Relaxed structures: ScAl4N5

One point defect at a time was put into ScAl4N5: Al vacancy (site 1 of 2); Sc vacancy; Al interstitial. The perfect cell has 50 atoms. Its lattice was held, and the atoms relaxed.

ScAl4N5 (I-4m2), relaxed in HSE06:
{"group": "I-4m2", "cell": {"a": 3.153, "c": 22.408}, "sites": [["Al", "4e", 0, 0, 0.2025], ["Al", "4e", 0, 0, 0.3928], ["N", "2d", 0, 0.5, 0.75], ["N", "4f", 0, 0.5, 0.155], ["N", "4f", 0, 0.5, 0.5591], ["Sc", "2a", 0, 0, 0]]}

A neutral Al vacancy (site 1 of 2) in ScAl4N5 (I-4m2), 50-atom cell, spin-polarized, relaxed in HSE06:
49
Lattice="6.3058 3.1529 0 3.1529 -6.3058 0 4.7293 -1.5764 -11.2038" pbc="T T T"
Sc 7.868 -4.768 -11.172
Sc 11.027 -4.739 -11.173
Sc 7.891 -1.567 -11.173
Sc 11.049 -1.538 -11.172
N 12.616 -4.744 -9.86
N 6.301 -1.562 -9.86
N 6.306 -4.729 -9.832
N 9.45 -4.725 -9.848
N 9.467 -1.581 -9.848
Al 6.302 -6.314 -8.794
Al 9.459 -3.153 -8.794
Al 6.309 -3.145 -8.794
Al 6.3 0.004 -8.792
Al 9.464 -0.004 -8.792
N 7.88 -6.312 -7.723
N 7.882 -3.151 -7.724
N 11.036 -3.155 -7.724
N 4.732 -3.147 -7.723
N 7.882 0 -7.728
Al 4.727 -4.724 -6.682
Al 7.885 -4.734 -6.682
Al 4.729 -1.576 -6.67
Al 7.881 -1.577 -6.685
Al 7.883 1.577 -6.685
N 6.306 -4.729 -5.625
N 9.463 -4.726 -5.624
N 3.151 -1.58 -5.61
N 6.307 -1.573 -5.61
N 9.455 -1.58 -5.624
Al 6.256 -6.316 -4.572
Al 9.459 -3.153 -4.561
Al 6.355 -3.143 -4.572
Al 6.34 -0.003 -4.573
Al 9.424 0.003 -4.573
N 4.739 -3.404 -3.643
N 4.72 0.251 -3.643
N 4.718 -6.344 -3.495
N 7.894 -3.115 -3.495
N 7.882 0 -3.495
Al 4.759 -4.808 -2.378
Al 7.852 -4.651 -2.378
Al 7.96 -1.558 -2.417
Al 7.805 1.558 -2.417
N 3.217 -4.743 -1.333
N 6.306 -4.729 -1.323
N 6.241 1.591 -1.333
N 2.834 -1.589 -1.143
N 6.624 -1.564 -1.143
Sc 0 0 -0.001

A neutral Al vacancy (site 1 of 2) in ScAl4N5 (I-4m2), 50-atom cell, spin-polarized, relaxed in PBEsol:
49
Lattice="6.3124 3.1562 0 3.1562 -6.3124 0 4.7343 -1.5781 -11.2183" pbc="T T T"
Sc 7.871 -4.773 -11.188
Sc 11.041 -4.743 -11.192
Sc 7.897 -1.569 -11.192
Sc 11.067 -1.539 -11.188
N 12.629 -4.75 -9.881
N 9.458 -4.728 -9.871
N 6.308 -1.562 -9.881
N 9.479 -1.584 -9.871
N 6.312 -4.734 -9.845
Al 6.308 -6.324 -8.812
Al 9.469 -3.156 -8.815
Al 6.317 -3.145 -8.812
Al 6.306 0.007 -8.813
Al 9.475 -0.007 -8.813
N 7.887 -6.318 -7.737
N 4.738 -3.151 -7.737
N 7.892 -3.153 -7.739
N 11.046 -3.16 -7.739
N 7.891 0 -7.745
Al 4.729 -4.731 -6.692
Al 7.895 -4.738 -6.692
Al 4.734 -1.578 -6.678
Al 7.886 -1.576 -6.693
Al 7.895 1.576 -6.693
N 6.312 -4.734 -5.635
N 9.473 -4.729 -5.633
N 3.155 -1.583 -5.619
N 6.313 -1.574 -5.619
N 9.464 -1.583 -5.633
Al 6.273 -6.326 -4.567
Al 9.469 -3.156 -4.564
Al 6.351 -3.142 -4.567
Al 6.337 -0.005 -4.568
Al 9.444 0.005 -4.568
N 4.744 -3.408 -3.644
N 4.725 0.252 -3.644
N 4.722 -6.355 -3.497
N 7.902 -3.114 -3.497
N 7.89 0 -3.497
Al 4.767 -4.806 -2.386
Al 7.857 -4.663 -2.386
Al 7.968 -1.557 -2.413
Al 7.813 1.557 -2.413
N 3.224 -4.749 -1.327
N 6.312 -4.734 -1.317
N 6.245 1.593 -1.327
N 2.819 -1.592 -1.124
N 6.649 -1.564 -1.124
Sc 9.469 -3.156 -0.004

A neutral Al vacancy (site 1 of 2) in ScAl4N5 (I-4m2), 50-atom cell, spin-polarized, relaxed in r2SCAN:
49
Lattice="6.3097 3.1549 0 3.1549 -6.3097 0 4.7323 -1.5774 -11.2236" pbc="T T T"
Sc 7.871 -4.771 -11.193
Sc 11.034 -4.742 -11.195
Sc 7.895 -1.568 -11.195
Sc 11.058 -1.539 -11.193
N 9.455 -4.727 -9.862
N 12.624 -4.747 -9.874
N 6.305 -1.563 -9.874
N 9.474 -1.582 -9.862
N 6.31 -4.732 -9.843
Al 6.306 -6.318 -8.81
Al 9.465 -3.155 -8.811
Al 6.314 -3.146 -8.81
Al 6.304 0.005 -8.809
Al 9.47 -0.005 -8.809
N 7.884 -6.316 -7.736
N 7.887 -3.152 -7.738
N 11.042 -3.157 -7.738
N 4.735 -3.149 -7.736
N 7.887 0 -7.742
Al 4.729 -4.728 -6.693
Al 7.89 -4.737 -6.693
Al 4.732 -1.577 -6.68
Al 7.886 -1.577 -6.696
Al 7.888 1.577 -6.696
N 6.31 -4.732 -5.634
N 9.468 -4.729 -5.633
N 3.153 -1.581 -5.62
N 6.311 -1.573 -5.62
N 9.461 -1.581 -5.633
Al 6.264 -6.322 -4.577
Al 9.465 -3.155 -4.568
Al 6.356 -3.143 -4.577
Al 6.341 -0.004 -4.577
Al 9.433 0.004 -4.577
N 4.742 -3.405 -3.65
N 4.723 0.25 -3.65
N 4.721 -6.348 -3.502
N 7.898 -3.116 -3.502
N 7.887 0 -3.502
Al 4.763 -4.807 -2.387
Al 7.856 -4.657 -2.387
Al 7.963 -1.558 -2.421
Al 7.811 1.558 -2.421
N 3.22 -4.746 -1.342
N 6.31 -4.732 -1.332
N 6.244 1.591 -1.342
N 2.829 -1.591 -1.143
N 6.635 -1.564 -1.143
Sc 9.465 -3.155 -0.003

A neutral Sc vacancy in ScAl4N5 (I-4m2), 50-atom cell, spin-polarized, relaxed in HSE06:
{"group": "I-4", "cell": {"a": 7.05, "c": 22.408}, "sites": [["Al", "4e", 0, 0, 0.2016], ["Al", "4e", 0, 0, 0.3944], ["Al", "8g", 0.0954, 0.3035, 0.109], ["Al", "8g", 0.0986, 0.2979, 0.2967], ["Al", "8g", 0.1005, 0.2991, 0.7027], ["Al", "8g", 0.105, 0.3031, 0.8914], ["N", "2c", 0, 0.5, 0.25], ["N", "4f", 0, 0.5, 0.0595], ["N", "4f", 0, 0.5, 0.6561], ["N", "8g", 0.0891, 0.7935, 0.5578], ["N", "8g", 0.0986, 0.8011, 0.3451], ["N", "8g", 0.0992, 0.8008, 0.7506], ["N", "8g", 0.1017, 0.7969, 0.934], ["N", "8g", 0.1032, 0.7966, 0.156], ["Sc", "8g", 0.121, 0.3054, 0.4985]]}

A neutral Sc vacancy in ScAl4N5 (I-4m2), 50-atom cell, spin-polarized, relaxed in PBEsol:
{"group": "I-4", "cell": {"a": 7.057, "c": 22.437}, "sites": [["Al", "4e", 0, 0, 0.1052], ["Al", "4e", 0, 0, 0.2987], ["Al", "8g", 0.096, 0.303, 0.6083], ["Al", "8g", 0.0988, 0.2982, 0.7968], ["Al", "8g", 0.1004, 0.2988, 0.2026], ["Al", "8g", 0.1042, 0.303, 0.392], ["N", "2d", 0, 0.5, 0.75], ["N", "4f", 0, 0.5, 0.1561], ["N", "4f", 0, 0.5, 0.559], ["N", "8g", 0.0883, 0.7934, 0.0575], ["N", "8g", 0.0984, 0.8014, 0.8453], ["N", "8g", 0.0992, 0.801, 0.2507], ["N", "8g", 0.1021, 0.7957, 0.4345], ["N", "8g", 0.1032, 0.7966, 0.6556], ["Sc", "8g", 0.121, 0.3053, 0.9985]]}

A neutral Sc vacancy in ScAl4N5 (I-4m2), 50-atom cell, spin-polarized, relaxed in r2SCAN:
{"group": "I-4", "cell": {"a": 7.054, "c": 22.447}, "sites": [["Al", "4e", 0, 0, 0.2016], ["Al", "4e", 0, 0, 0.3944], ["Al", "8g", 0.0956, 0.3032, 0.1088], ["Al", "8g", 0.0987, 0.2981, 0.2967], ["Al", "8g", 0.1004, 0.2991, 0.7027], ["Al", "8g", 0.1047, 0.3029, 0.8915], ["N", "2c", 0, 0.5, 0.25], ["N", "4f", 0, 0.5, 0.0596], ["N", "4f", 0, 0.5, 0.6561], ["N", "8g", 0.089, 0.7935, 0.558], ["N", "8g", 0.0986, 0.8011, 0.3451], ["N", "8g", 0.0992, 0.8008, 0.7506], ["N", "8g", 0.1017, 0.7968, 0.934], ["N", "8g", 0.1031, 0.7967, 0.1559], ["Sc", "8g", 0.1212, 0.3054, 0.4985]]}

A neutral Al interstitial in ScAl4N5 (I-4m2), 50-atom cell, spin-polarized, relaxed in HSE06:
51
Lattice="6.3058 3.1529 0 3.1529 -6.3058 0 4.7293 -1.5764 -11.2038" pbc="T T T"
Sc 11.236 -1.793 -11.157
Sc 7.851 -1.638 -11.179
Sc 13.951 -4.786 -11.117
N 12.296 -3.664 -10.319
N 6.555 -4.355 -9.87
N 9.519 -1.866 -9.906
N 6.191 -1.505 -9.851
N 9.678 -4.838 -9.724
Al 11.447 -4.756 -9.099
Al 6.476 -5.863 -8.835
Al 9.389 -3.257 -8.75
Al 9.628 -0.388 -8.81
Al 6.341 -2.997 -8.741
Al 6.267 -0.08 -8.728
N 7.882 -6.301 -7.67
N 4.79 -3.257 -7.655
N 11.128 -3.298 -7.749
N 7.926 -0.018 -7.687
N 7.904 -3.152 -7.628
Al 4.779 -4.817 -6.596
Al 7.902 -4.744 -6.573
Al 4.72 -1.626 -6.636
Al 7.913 -1.604 -6.578
Al 7.922 1.505 -6.5
N 6.323 -4.798 -5.559
N 9.479 -4.784 -5.566
N 3.196 -1.634 -5.55
N 6.313 -1.626 -5.587
N 9.502 -1.645 -5.578
Al 3.192 -3.216 -4.501
Al 6.317 -3.211 -4.494
Al 9.474 -3.221 -4.494
Al 3.168 -0.055 -4.486
Al 6.322 -0.068 -4.496
N 4.733 -6.398 -3.478
N 4.742 -3.233 -3.47
N 7.906 -3.234 -3.476
N 4.741 -0.051 -3.505
N 7.919 -0.043 -3.497
Al 4.719 -4.836 -2.409
Al 4.696 -1.615 -2.438
Al 7.928 -1.627 -2.444
Al 4.791 1.473 -2.381
Al 7.87 1.508 -2.352
N 6.303 -1.542 -1.554
N 6.327 -4.914 -1.424
N 3.166 -4.833 -1.351
N 3.155 -1.637 -1.329
N 6.318 1.486 -1.261
Sc 6.232 -3.176 -0.418
Sc 3.331 -3.238 -0.048

A neutral Al interstitial in ScAl4N5 (I-4m2), 50-atom cell, spin-polarized, relaxed in PBEsol:
51
Lattice="6.3124 3.1562 0 3.1562 -6.3124 0 4.7343 -1.5781 -11.2183" pbc="T T T"
Sc 11.24 -1.792 -11.174
Sc 7.861 -1.635 -11.192
Sc 13.972 -4.795 -11.138
N 12.304 -3.668 -10.346
N 6.554 -4.365 -9.887
N 9.532 -1.865 -9.934
N 6.196 -1.51 -9.879
N 9.684 -4.843 -9.767
Al 11.457 -4.77 -9.111
Al 6.481 -5.874 -8.844
Al 9.394 -3.26 -8.773
Al 6.343 -2.996 -8.756
Al 9.656 -0.388 -8.832
Al 6.267 -0.081 -8.755
N 11.133 -3.3 -7.767
N 7.893 -6.309 -7.681
N 4.798 -3.256 -7.662
N 7.937 -0.012 -7.714
N 7.909 -3.157 -7.645
Al 4.784 -4.823 -6.608
Al 7.912 -4.749 -6.584
Al 4.726 -1.625 -6.645
Al 7.921 -1.601 -6.595
Al 7.928 1.509 -6.51
N 6.331 -4.802 -5.565
N 9.489 -4.791 -5.568
N 3.198 -1.635 -5.556
N 6.321 -1.628 -5.594
N 9.511 -1.645 -5.585
Al 3.196 -3.22 -4.505
Al 6.325 -3.213 -4.498
Al 9.484 -3.223 -4.498
Al 3.172 -0.053 -4.491
Al 6.331 -0.069 -4.498
N 4.741 -6.41 -3.477
N 4.748 -3.236 -3.468
N 7.915 -3.237 -3.475
N 4.747 -0.048 -3.503
N 7.93 -0.045 -3.493
Al 4.727 -4.843 -2.41
Al 4.697 -1.615 -2.439
Al 7.939 -1.632 -2.436
Al 4.796 1.481 -2.374
Al 7.883 1.505 -2.345
N 6.305 -1.548 -1.546
N 6.332 -4.915 -1.416
N 3.177 -4.837 -1.344
N 3.167 -1.646 -1.314
N 6.33 1.484 -1.257
Sc 6.247 -3.174 -0.408
Sc 3.309 -3.246 -0.032

A neutral Al interstitial in ScAl4N5 (I-4m2), 50-atom cell, spin-polarized, relaxed in r2SCAN:
51
Lattice="6.3097 3.1549 0 3.1549 -6.3097 0 4.7323 -1.5774 -11.2236" pbc="T T T"
Sc 11.243 -1.79 -11.175
Sc 7.857 -1.638 -11.198
Sc 13.962 -4.794 -11.136
N 12.304 -3.673 -10.335
N 6.557 -4.361 -9.877
N 9.526 -1.868 -9.919
N 6.196 -1.507 -9.863
N 9.68 -4.841 -9.733
Al 11.449 -4.764 -9.115
Al 6.48 -5.872 -8.85
Al 9.393 -3.26 -8.765
Al 6.344 -3 -8.754
Al 9.637 -0.386 -8.829
Al 6.268 -0.08 -8.744
N 11.134 -3.298 -7.761
N 7.888 -6.305 -7.682
N 4.791 -3.256 -7.668
N 7.93 -0.017 -7.701
N 7.91 -3.151 -7.64
Al 4.782 -4.818 -6.608
Al 7.908 -4.746 -6.587
Al 4.723 -1.626 -6.645
Al 7.919 -1.603 -6.59
Al 7.927 1.508 -6.514
N 6.328 -4.799 -5.57
N 9.485 -4.787 -5.576
N 3.197 -1.634 -5.561
N 6.318 -1.626 -5.596
N 9.508 -1.645 -5.587
Al 3.194 -3.217 -4.509
Al 6.322 -3.212 -4.503
Al 9.482 -3.222 -4.503
Al 3.172 -0.055 -4.495
Al 6.326 -0.067 -4.505
N 4.739 -6.401 -3.485
N 4.746 -3.235 -3.476
N 7.912 -3.235 -3.484
N 4.745 -0.053 -3.51
N 7.924 -0.043 -3.503
Al 7.933 -1.628 -2.451
Al 4.724 -4.838 -2.414
Al 4.701 -1.618 -2.44
Al 4.792 1.474 -2.389
Al 7.875 1.51 -2.358
N 6.312 -1.545 -1.557
N 6.334 -4.913 -1.43
N 3.168 -4.842 -1.362
N 3.156 -1.636 -1.337
N 6.32 1.487 -1.274
Sc 6.225 -3.176 -0.413
Sc 3.327 -3.244 -0.052
